Relaxed structures: V2Sn

Films of V2Sn with (100) faces were cut to different thicknesses. Each has the bulk's composition, and bare surfaces. The in-plane lattice was held at the bulk's, and all atoms relaxed.

The (100) surface of V2Sn (I4/mmm), 4.8 Å film, relaxed in r2SCAN (our DFT code):
9
Lattice="8.8815 0 0 0 3.2534 0 0 0 16.2299" pbc="T T F"
Sn 4.441 1.627 6.144
V 1.82 1.627 6.748
V 7.062 1.627 6.748
Sn 0 0 8.115
V 2.91 0 8.115
V 5.971 0 8.115
V 1.82 1.627 9.481
V 7.062 1.627 9.481
Sn 4.441 1.627 10.086

The (100) surface of V2Sn (I4/mmm), 4.8 Å film, relaxed in PBEsol (our DFT code):
9
Lattice="8.843 0 0 0 3.2299 0 0 0 16.2299" pbc="T T F"
Sn 4.422 1.615 6.169
V 1.805 1.615 6.745
V 7.038 1.615 6.745
Sn 0 0 8.115
V 2.868 0 8.115
V 5.975 0 8.115
V 1.805 1.615 9.485
V 7.038 1.615 9.485
Sn 4.422 1.615 10.061

The (100) surface of V2Sn (I4/mmm), 4.8 Å film, relaxed in LDA (CP2K):
9
Lattice="8.8009 0 0 0 3.1943 0 0 0 16.2299" pbc="T T F"
Sn 4.4 1.597 6.183
V 1.806 1.597 6.752
V 6.995 1.597 6.752
Sn 0 0 8.115
V 2.844 0 8.115
V 5.957 0 8.115
V 1.806 1.597 9.478
V 6.995 1.597 9.478
Sn 4.4 1.597 10.047

The (100) surface of V2Sn (I4/mmm), 6.5 Å film, relaxed in r2SCAN (our DFT code):
12
Lattice="8.8815 0 0 0 3.2534 0 0 0 17.8448" pbc="T T F"
Sn 4.441 1.627 6.294
V 1.812 1.627 6.675
V 7.07 1.627 6.675
Sn 0 0 7.984
V 2.833 0 8.115
V 6.049 0 8.115
V 1.608 1.627 9.73
V 7.273 1.627 9.73
Sn 4.441 1.627 9.861
V 2.629 0 11.17
V 6.253 0 11.17
Sn 0 0 11.551

The (100) surface of V2Sn (I4/mmm), 6.5 Å film, relaxed in PBEsol (our DFT code):
12
Lattice="8.843 0 0 0 3.2299 0 0 0 17.8448" pbc="T T F"
Sn 4.422 1.615 6.31
V 1.79 1.615 6.691
V 7.053 1.615 6.691
Sn 0 0 8.008
V 2.813 0 8.115
V 6.03 0 8.115
V 1.609 1.615 9.729
V 7.234 1.615 9.729
Sn 4.422 1.615 9.837
V 2.632 0 11.154
V 6.211 0 11.154
Sn 0 0 11.535

The (100) surface of V2Sn (I4/mmm), 6.5 Å film, relaxed in LDA (CP2K):
12
Lattice="8.8009 0 0 0 3.1943 0 0 0 17.8448" pbc="T T F"
Sn 4.4 1.597 6.327
V 1.796 1.597 6.714
V 7.005 1.597 6.714
Sn 0 0 7.996
V 2.799 0 8.128
V 6.002 0 8.128
V 1.602 1.597 9.717
V 7.199 1.597 9.717
Sn 4.4 1.597 9.849
V 2.605 0 11.13
V 6.196 0 11.13
Sn 0 0 11.518

The (100) surface of V2Sn (I4/mmm), 8.1 Å film, relaxed in r2SCAN (our DFT code):
15
Lattice="8.8815 0 0 0 3.2534 0 0 0 19.4598" pbc="T T F"
Sn 4.441 1.627 6.313
V 1.802 1.627 6.656
V 7.08 1.627 6.656
Sn 0 0 7.975
V 2.783 0 8.12
V 6.099 0 8.12
V 1.538 1.627 9.73
Sn 4.441 1.627 9.73
V 7.343 1.627 9.73
V 2.783 0 11.339
V 6.099 0 11.339
Sn 0 0 11.484
V 1.802 1.627 12.804
V 7.08 1.627 12.804
Sn 4.441 1.627 13.147

The (100) surface of V2Sn (I4/mmm), 8.1 Å film, relaxed in PBEsol (our DFT code):
15
Lattice="8.843 0 0 0 3.2299 0 0 0 19.4598" pbc="T T F"
Sn 4.422 1.615 6.331
V 1.783 1.615 6.678
V 7.06 1.615 6.678
Sn 0 0 7.999
V 2.766 0 8.129
V 6.077 0 8.129
V 1.544 1.615 9.73
Sn 4.422 1.615 9.73
V 7.299 1.615 9.73
V 2.766 0 11.331
V 6.077 0 11.331
Sn 0 0 11.461
V 1.783 1.615 12.782
V 7.06 1.615 12.782
Sn 4.422 1.615 13.129

The (100) surface of V2Sn (I4/mmm), 8.1 Å film, relaxed in LDA (CP2K):
15
Lattice="8.8009 0 0 0 3.1943 0 0 0 19.4598" pbc="T T F"
Sn 4.4 1.597 6.355
V 1.785 1.597 6.708
V 7.016 1.597 6.708
Sn 0 0 8.01
V 2.747 0 8.147
V 6.054 0 8.147
V 1.547 1.597 9.73
Sn 4.4 1.597 9.73
V 7.254 1.597 9.73
V 2.747 0 11.312
V 6.054 0 11.312
Sn 0 0 11.45
V 1.785 1.597 12.752
V 7.016 1.597 12.752
Sn 4.4 1.597 13.105
